Orthorhombic Hf3Co4Ni2Si6 from first principles

Hf3Co4Ni2Si6 was modelled from Hf3Co4Ni2Si6 (F222; itself made from Co2HfSi2 by substitution) by rearranging the Co and Ni atoms into a pattern of space group Fmmm.

VASP relaxed the cell in PBEsol, with PBE PAW potentials (Si, Co, Ni, Hf_pv), a 450 eV cutoff, Gaussian smearing of 0.1 eV. That geometry also served for r2SCAN (VASP). A copy was also relaxed with the machine-learned potential PET-OMat-S.

Computing times, on virtual CPUs of a shared server
Method | k-points | One run
PBEsol (VASP) | 8×8×8 | 4 min on 8 CPUs
r2SCAN (VASP) | 8×8×8 | 13 min on 16 CPUs
PET-OMat-S | n/a | under 1 s on 1 CPU
One run is the wall time to compute the 15-atom cell from scratch, at fixed geometry with those k-points, plus any analysis of its bands, orbitals and charges, which differs between methods.

The density of states is a broadened average over interpolated bands, and can be 20% or more from the value at the Fermi level itself. The properties listed below are for a state with no moment on Co or Ni.

Property | PBEsol | PET-OMat-S | r2SCAN
Formation energy (eV/atom) | −0.833 | −0.747 | n/a
Volume per atom (Å³) | 13.04 | 13.41 | n/a
Bulk modulus (GPa) | n/a | 181 | n/a
Density of states within 0.4 eV of E_F (states/eV per atom) | 0.58 | n/a | 0.52

It has no band gap in PBEsol.

At 0 K, PET-OMat-S finds no imaginary vibration in a supercell of 60 atoms.

The crystal is orthorhombic (Fmmm). Its primitive cell in fractional coordinates:
a, b, c = 5.227, 5.457, 8.236 Å; α, β, γ = 81.26°, 108.5°, 118.62°
Si 0.9517 0.2395 0.6675
Si 0.713 0.7621 0.6675
Si 0.6198 0.2439 0.9993
Si 0.3768 0.7578 0.9993
Si 0.2836 0.2395 0.3312
Si 0.0449 0.7621 0.3312
Co 0.9147 0.5008 0.8321
Co 0.5819 0.5008 0.1665
Co 0.4147 0.5008 0.8321
Co 0.0819 0.5008 0.1665
Ni 0.2483 0.5008 0.4993
Ni 0.7483 0.5008 0.4993
Hf 0.3327 0.0008 0.668
Hf 0.9983 0.0008 0.9993
Hf 0.664 0.0008 0.3306